TaPd6Bi (P4/mmm)

TaPd6Bi was built from ZrPd6Bi (P4/mmm) by replacing Zr by Ta.

Structure relaxed by r2SCAN in our DFT code. Relaxed separately: the hybrid HSE06 (our DFT code), PBEsol (our DFT code) and the machine-learned potential SevenNet-0.

Computing times, on virtual CPUs of a shared AMD EPYC server
Method | k-points | One run
r2SCAN (our DFT code) | 9×9×5 | 49 s on 1 CPU
r2SCAN (VASP) | 9×9×5 | not given
PBEsol (our DFT code) | 9×9×5 | 28 s on 1 CPU
rSCAN (VASP) | 9×9×5 | not given
rMS-RPBEl (VASP) | 9×9×5 | not given
HSE06 (our DFT code) | 7×7×4 | 50 s on 4 CPUs
SevenNet-0 | n/a | under 1 s on 1 CPU
One run is the wall time to compute the 8-atom cell from scratch, at fixed geometry with those k-points, plus any analysis of its bands, orbitals and charges, which differs between methods.

HSE06 tends to make a metal's bands too wide and its moments too large, so a GGA is often nearer to measurement. The density of states is a broadened average over interpolated bands, and can be 20% or more from the value at the Fermi level itself.

The crystal is tetragonal (P4/mmm). Its primitive cell in extended XYZ format, in Å:
8
Lattice="4.0006 0 0 0 4.0006 0 0 0 8.1585" pbc="T T T"
Ta 0 0 0
Pd 2 2 0
Pd 2 2 4.079
Pd 0 2 1.858
Pd 0 2 6.3
Pd 2 0 1.858
Pd 2 0 6.3
Bi 0 0 4.079

Property | Method and value
Formation energy (eV/atom) | r2SCAN gives −0.343, HSE06 gives −0.504, PBEsol gives −0.369, SevenNet-0 gives −0.378
Volume per atom (Å³) | r2SCAN gives 16.32, HSE06 gives 16.19, PBEsol gives 15.96, SevenNet-0 gives 16.98
Bulk modulus (GPa) | HSE06 gives 163, PBEsol gives 177, SevenNet-0 gives 133
Density of states at E_F (states/eV per atom) | r2SCAN gives 0.62, HSE06 gives 0.49, PBEsol gives 0.64
Shear modulus (GPa) | PBEsol gives 52, SevenNet-0 gives 31
Debye temperature from elasticity (K) | PBEsol gives 263, SevenNet-0 gives 207
Highest phonon at Γ (cm⁻¹) | HSE06 gives 209, PBEsol gives 210, SevenNet-0 gives 176

It has no band gap in r2SCAN. It has none in HSE06 either.

At 0 K, PBEsol finds no imaginary vibration at the zone centre.